Relaxed structures: AuSb2

The amount of Sn in AuSb2 was varied, by putting it in place of one Sb atom in cells of 24 and 12 atoms. In each cell the atoms and the lattice relaxed.

AuSb2 (Pa-3), relaxed in r2SCAN+rVV10 (VASP):
{"group": "Pa-3", "cell": {"a": 6.708}, "sites": [["Au", "4a", 0, 0, 0], ["Sb", "8c", 0.1239, 0.6239, 0.8761]]}

Sn substituting for Sb in AuSb2 (Pa-3), 6.25% Sn, relaxed in PBEsol (VASP):
{"group": "R3", "cell": {"a": 9.418, "c": 23.124}, "sites": [["Au", "3a", 0, 0, 0.5003], ["Au", "3a", 0, 0, 0.9993], ["Au", "9b", 0.1665, 0.8327, 0.8329], ["Au", "9b", 0.1667, 0.8331, 0.3337], ["Sb", "3a", 0, 0, 0.3141], ["Sb", "3a", 0, 0, 0.6874], ["Sb", "3a", 0, 0, 0.8118], ["Sb", "9b", 0.0004, 0.2505, 0.4378], ["Sb", "9b", 0.001, 0.2516, 0.9368], ["Sb", "9b", 0.083, 0.6681, 0.2292], ["Sb", "9b", 0.0844, 0.6667, 0.7292], ["Sn", "3a", 0, 0, 0.1884]]}

Sn substituting for Sb in AuSb2 (Pa-3), 6.25% Sn, relaxed in PBE (SIESTA):
{"group": "R3", "cell": {"a": 9.653, "c": 23.712}, "sites": [["Au", "3a", 0, 0, 0.501], ["Au", "3a", 0, 0, 0.9997], ["Au", "9b", 0.0005, 0.5004, 0.4996], ["Au", "9b", 0.0011, 0.5009, 0.0005], ["Sb", "3a", 0, 0, 0.1863], ["Sb", "3a", 0, 0, 0.6886], ["Sb", "3a", 0, 0, 0.8116], ["Sb", "9b", 0.001, 0.2517, 0.5634], ["Sb", "9b", 0.0015, 0.251, 0.0624], ["Sb", "9b", 0.0824, 0.6668, 0.6039], ["Sb", "9b", 0.0856, 0.6685, 0.1039], ["Sn", "3a", 0, 0, 0.3113]]}

Sn substituting for Sb in AuSb2 (Pa-3), 12.5% Sn, relaxed in PBEsol (VASP):
{"group": "R3", "cell": {"a": 9.409, "c": 11.557}, "sites": [["Au", "3a", 0, 0, 0.4991], ["Au", "9b", 0.0011, 0.5001, 0.4995], ["Sb", "3a", 0, 0, 0.1276], ["Sb", "9b", 0.0003, 0.25, 0.6249], ["Sb", "9b", 0.0824, 0.6674, 0.0408], ["Sn", "3a", 0, 0, 0.8778]]}

Sn substituting for Sb in AuSb2 (Pa-3), 12.5% Sn, relaxed in PBE (GPAW):
{"group": "R3", "cell": {"a": 9.569, "c": 11.747}, "sites": [["Au", "3a", 0, 0, 0.499], ["Au", "9b", 0.0013, 0.5002, 0.4995], ["Sb", "3a", 0, 0, 0.1273], ["Sb", "9b", 0.0011, 0.7493, 0.3735], ["Sb", "9b", 0.0842, 0.4162, 0.292], ["Sn", "3a", 0, 0, 0.8788]]}

Sn substituting for Sb in AuSb2 (Pa-3), 12.5% Sn, relaxed in r2SCAN+rVV10 (VASP):
{"group": "R3", "cell": {"a": 9.458, "c": 11.615}, "sites": [["Au", "3a", 0, 0, 0.4993], ["Au", "9b", 0.0012, 0.5004, 0.4996], ["Sb", "3a", 0, 0, 0.126], ["Sb", "9b", 0.0011, 0.7493, 0.3739], ["Sb", "9b", 0.0837, 0.4162, 0.2921], ["Sn", "3a", 0, 0, 0.878]]}
